Relaxed structures: KHSe3

Films of KHSe3 with (100) faces were cut to different thicknesses. Each has the bulk's composition, and bare surfaces. Indices refer to the conventional cell of the ordered crystal (P-1). The in-plane lattice was held at the bulk's, and all atoms relaxed.

KHSe3 (P-1), relaxed in r2SCAN:
{"group": "P-1", "cell": {"a": 6.486, "b": 6.517, "c": 6.926, "alpha": 79.21, "beta": 88.89, "gamma": 88.1}, "sites": [["H", "2i", 0.0307, 0.3039, 0.5481], ["K", "2i", 0.2156, 0.2094, 0.0049], ["Se", "2i", 0.1603, 0.8157, 0.4313], ["Se", "2i", 0.2881, 0.7182, 0.9191], ["Se", "2i", 0.3652, 0.5941, 0.2564]]}

The (100) surface of KHSe3 (P-1), 6.3 Å film, relaxed in PBEsol:
10
Lattice="6.4763 -0.0004 0 -1.4782 6.2473 0 0 0 17.8061" pbc="T T F"
Se 2.53 1.914 6.64
Se 0.838 5.84 7.162
K 3.994 5.189 7.458
Se 0.818 2.906 7.986
H 4.103 2.259 8.548
H 1.642 3.077 9.258
Se 4.927 2.431 9.82
K 1.752 0.148 10.348
Se 3.429 5.744 10.644
Se 3.215 3.422 11.166

The (100) surface of KHSe3 (P-1), 12.6 Å film, relaxed in PBEsol:
20
Lattice="6.4763 -0.0004 0 -1.4782 6.2473 0 0 0 24.104" pbc="T T F"
Se 2.442 1.587 6.665
Se 0.808 5.496 7.084
K 3.982 5.518 7.459
Se 0.642 2.501 7.954
H 3.793 2.461 8.608
H 1.378 2.704 9.248
Se 4.661 2.858 9.79
K 0.221 5.751 10.237
Se 3.373 6.19 10.761
Se 2.924 3.857 11.377
Se 3.194 1.024 12.727
Se 1.267 4.939 13.343
K 4.42 5.378 13.867
Se 1.457 2.023 14.314
H 4.741 2.177 14.856
H 2.326 2.42 15.496
Se 5.477 2.381 16.15
K 0.659 5.611 16.645
Se 3.832 5.633 17.02
Se 3.677 3.294 17.439

The (100) surface of KHSe3 (P-1), 18.9 Å film, relaxed in PBEsol:
30
Lattice="6.4763 -0.0004 0 -1.4782 6.2473 0 0 0 30.4018" pbc="T T F"
Se 2.451 1.796 6.627
Se 0.809 5.705 7.045
K 3.978 5.69 7.452
Se 0.659 2.716 7.919
H 3.82 2.627 8.584
H 1.404 2.937 9.207
Se 4.68 3.008 9.777
K 0.212 5.953 10.195
Se 4.849 0.1 10.744
Se 2.925 4.007 11.308
Se 3.083 1.176 12.748
Se 1.199 5.074 13.292
K 4.351 5.48 13.849
Se 1.257 2.086 14.224
H 4.441 2.12 14.922
H 2.051 2.307 15.48
Se 5.235 2.341 16.178
K 0.663 5.194 16.553
Se 3.815 5.599 17.11
Se 3.409 3.251 17.654
Se 3.567 0.42 19.094
Se 1.643 4.326 19.658
K 4.802 4.721 20.207
Se 1.812 1.419 20.624
H 5.088 1.49 21.195
H 2.672 1.8 21.818
Se 5.833 1.71 22.483
K 1.036 4.984 22.95
Se 4.205 4.969 23.357
Se 4.042 2.63 23.774
